Relaxed structures: SiC

The amount of Se in SiC was varied, by putting it in place of one C atom (site 1 of 7) in cells of 56 and 14 atoms. In each cell the atoms and the lattice relaxed.

Se substituting for C (site 1 of 7) in SiC (R3m), 3.57% Se, relaxed in r2SCAN (our DFT code):
{"group": "R3m", "cell": {"a": 6.206, "c": 53.429}, "sites": [["C", "3a", 0, 0, 0.1317], ["C", "3a", 0, 0, 0.2727], ["C", "3a", 0, 0, 0.4172], ["C", "3a", 0, 0, 0.5592], ["C", "3a", 0, 0, 0.6543], ["C", "3a", 0, 0, 0.8455], ["C", "9b", 0.0002, 0.5001, 0.8456], ["C", "9b", 0.0005, 0.5002, 0.5592], ["C", "9b", 0.0007, 0.5003, 0.2732], ["C", "9b", 0.0013, 0.5006, 0.1319], ["C", "9b", 0.0013, 0.5007, 0.4185], ["C", "9b", 0.011, 0.5055, 0.0345], ["C", "9b", 0.1686, 0.3372, 0.9865], ["Se", "3a", 0, 0, 0.0366], ["Si", "3a", 0, 0, 0.096], ["Si", "3a", 0, 0, 0.2374], ["Si", "3a", 0, 0, 0.3807], ["Si", "3a", 0, 0, 0.5238], ["Si", "3a", 0, 0, 0.6186], ["Si", "3a", 0, 0, 0.81], ["Si", "3a", 0, 0, 0.9945], ["Si", "9b", 0.0003, 0.5001, 0.5238], ["Si", "9b", 0.0005, 0.5003, 0.2377], ["Si", "9b", 0.0006, 0.5003, 0.8102], ["Si", "9b", 0.0006, 0.5003, 0.9994], ["Si", "9b", 0.0016, 0.5008, 0.0966], ["Si", "9b", 0.0787, 0.5393, 0.384], ["Si", "9b", 0.1678, 0.3357, 0.9511]]}

Se substituting for C (site 1 of 7) in SiC (R3m), 3.57% Se, relaxed in PBEsol (our DFT code):
{"group": "R3m", "cell": {"a": 6.206, "c": 53.418}, "sites": [["C", "3a", 0, 0, 0.1546], ["C", "3a", 0, 0, 0.3457], ["C", "3a", 0, 0, 0.4408], ["C", "3a", 0, 0, 0.5829], ["C", "3a", 0, 0, 0.7273], ["C", "3a", 0, 0, 0.8683], ["C", "9b", 0.0044, 0.5022, 0.3468], ["C", "9b", 0.1668, 0.3335, 0.4877], ["C", "9b", 0.167, 0.3339, 0.7741], ["C", "9b", 0.1671, 0.3341, 0.0601], ["C", "9b", 0.1672, 0.3344, 0.9149], ["C", "9b", 0.1673, 0.3347, 0.2014], ["C", "9b", 0.1721, 0.3441, 0.2988], ["Se", "3a", 0, 0, 0.9634], ["Si", "3a", 0, 0, 0.0057], ["Si", "3a", 0, 0, 0.19], ["Si", "3a", 0, 0, 0.3814], ["Si", "3a", 0, 0, 0.4762], ["Si", "3a", 0, 0, 0.6192], ["Si", "3a", 0, 0, 0.7627], ["Si", "3a", 0, 0, 0.9039], ["Si", "9b", 0.0024, 0.5012, 0.3822], ["Si", "9b", 0.1668, 0.3337, 0.8095], ["Si", "9b", 0.1669, 0.3339, 0.0957], ["Si", "9b", 0.167, 0.3339, 0.5231], ["Si", "9b", 0.167, 0.334, 0.3339], ["Si", "9b", 0.1675, 0.3351, 0.2367], ["Si", "9b", 0.2053, 0.4105, 0.9493]]}

Se substituting for C (site 1 of 7) in SiC (R3m), 3.57% Se, relaxed in HSE06 (our DFT code):
{"group": "R3m", "cell": {"a": 6.196, "c": 53.325}, "sites": [["C", "3a", 0, 0, 0.1546], ["C", "3a", 0, 0, 0.3457], ["C", "3a", 0, 0, 0.4408], ["C", "3a", 0, 0, 0.5828], ["C", "3a", 0, 0, 0.7273], ["C", "3a", 0, 0, 0.8683], ["C", "9b", 0.004, 0.502, 0.3468], ["C", "9b", 0.1668, 0.3335, 0.4877], ["C", "9b", 0.1669, 0.3339, 0.7741], ["C", "9b", 0.167, 0.334, 0.0601], ["C", "9b", 0.1673, 0.3345, 0.9149], ["C", "9b", 0.1673, 0.3346, 0.2014], ["C", "9b", 0.1722, 0.3443, 0.2988], ["Se", "3a", 0, 0, 0.9634], ["Si", "3a", 0, 0, 0.0055], ["Si", "3a", 0, 0, 0.19], ["Si", "3a", 0, 0, 0.3814], ["Si", "3a", 0, 0, 0.4762], ["Si", "3a", 0, 0, 0.6192], ["Si", "3a", 0, 0, 0.7627], ["Si", "3a", 0, 0, 0.904], ["Si", "9b", 0.0024, 0.5012, 0.3822], ["Si", "9b", 0.1668, 0.3336, 0.8095], ["Si", "9b", 0.1669, 0.3339, 0.0957], ["Si", "9b", 0.1669, 0.3339, 0.3339], ["Si", "9b", 0.1669, 0.3339, 0.5232], ["Si", "9b", 0.1674, 0.3349, 0.2367], ["Si", "9b", 0.206, 0.412, 0.9493]]}

Se substituting for C (site 1 of 7) in SiC (R3m), 3.57% Se, relaxed in LDA (CP2K):
{"group": "R3m", "cell": {"a": 6.153, "c": 52.986}, "sites": [["C", "3a", 0, 0, 0.1317], ["C", "3a", 0, 0, 0.2727], ["C", "3a", 0, 0, 0.4172], ["C", "3a", 0, 0, 0.5592], ["C", "3a", 0, 0, 0.6543], ["C", "3a", 0, 0, 0.8454], ["C", "9b", 0.0002, 0.5001, 0.8456], ["C", "9b", 0.0005, 0.5003, 0.5592], ["C", "9b", 0.0007, 0.5004, 0.2732], ["C", "9b", 0.0013, 0.5006, 0.1319], ["C", "9b", 0.0014, 0.5007, 0.4184], ["C", "9b", 0.0106, 0.5053, 0.0346], ["C", "9b", 0.1687, 0.3375, 0.9865], ["Se", "3a", 0, 0, 0.0367], ["Si", "3a", 0, 0, 0.096], ["Si", "3a", 0, 0, 0.2373], ["Si", "3a", 0, 0, 0.3808], ["Si", "3a", 0, 0, 0.5238], ["Si", "3a", 0, 0, 0.6186], ["Si", "3a", 0, 0, 0.81], ["Si", "3a", 0, 0, 0.9944], ["Si", "9b", 0.0003, 0.5001, 0.5238], ["Si", "9b", 0.0005, 0.5002, 0.9995], ["Si", "9b", 0.0005, 0.5003, 0.2376], ["Si", "9b", 0.0006, 0.5003, 0.8102], ["Si", "9b", 0.0017, 0.5008, 0.0966], ["Si", "9b", 0.0774, 0.5387, 0.384], ["Si", "9b", 0.1678, 0.3357, 0.9511]]}

Se substituting for C (site 1 of 7) in SiC (R3m), 14.3% Se, spin-polarized, relaxed in r2SCAN (our DFT code):
14
Lattice="-3.0703 0 0 1.5351 -2.6589 0 1.5351 0.8863 20.8913" pbc="T T T"
Si 0 0 1.251
C -1.535 -0.886 1.873
Si -1.535 -0.886 3.771
C 0 -1.773 4.39
Si 0 -1.773 6.29
C -1.535 -0.886 6.917
Si -1.535 -0.886 8.811
C 0 0 9.433
Si 0 0 11.328
C 0 -1.773 11.95
Si 0 -1.773 13.846
C 1.535 -0.886 14.467
Si 1.535 -0.886 16.365
Se 0 -1.773 19.849

Se substituting for C (site 1 of 7) in SiC (R3m), 14.3% Se, spin-polarized, relaxed in PBEsol (our DFT code):
14
Lattice="-3.0653 0 0 1.5327 -2.6547 0 1.5327 0.8849 20.5742" pbc="T T T"
Si 0 0 1.13
C -1.533 -0.885 1.752
Si -1.533 -0.885 3.651
C 0 -1.77 4.271
Si 0 -1.77 6.171
C -1.533 -0.885 6.798
Si -1.533 -0.885 8.693
C 0 0 9.316
Si 0 0 11.211
C 0 -1.77 11.834
Si 0 -1.77 13.73
C 1.533 -0.885 14.353
Si 1.533 -0.885 16.25
Se 0 -1.77 19.399

Se substituting for C (site 1 of 7) in SiC (R3m), 14.3% Se, spin-polarized, relaxed in HSE06 (our DFT code):
14
Lattice="-3.0626 0 0 1.5313 -2.6523 0 1.5313 0.8841 20.8778" pbc="T T T"
Si 0 0 1.259
C -1.531 -0.884 1.876
Si -1.531 -0.884 3.774
C 0 -1.768 4.39
Si 0 -1.768 6.289
C -1.531 -0.884 6.911
Si -1.531 -0.884 8.806
C 0 0 9.424
Si 0 0 11.319
C 0 -1.768 11.937
Si 0 -1.768 13.832
C 1.531 -0.884 14.452
Si 1.531 -0.884 16.348
Se 0 -1.768 19.84

Se substituting for C (site 1 of 7) in SiC (R3m), 14.3% Se, spin-polarized, relaxed in LDA (CP2K):
14
Lattice="-3.0399 0 0 1.52 -2.6327 0 1.52 0.8776 20.3973" pbc="T T T"
Si 0 0 1.12
C -1.52 -0.878 1.736
Si -1.52 -0.878 3.618
C 0 -1.755 4.234
Si 0 -1.755 6.119
C -1.52 -0.878 6.74
Si -1.52 -0.878 8.62
C 0 0 9.236
Si 0 0 11.116
C 0 -1.755 11.733
Si 0 -1.755 13.613
C 1.52 -0.878 14.23
Si 1.52 -0.878 16.116
Se 0 -1.755 19.223
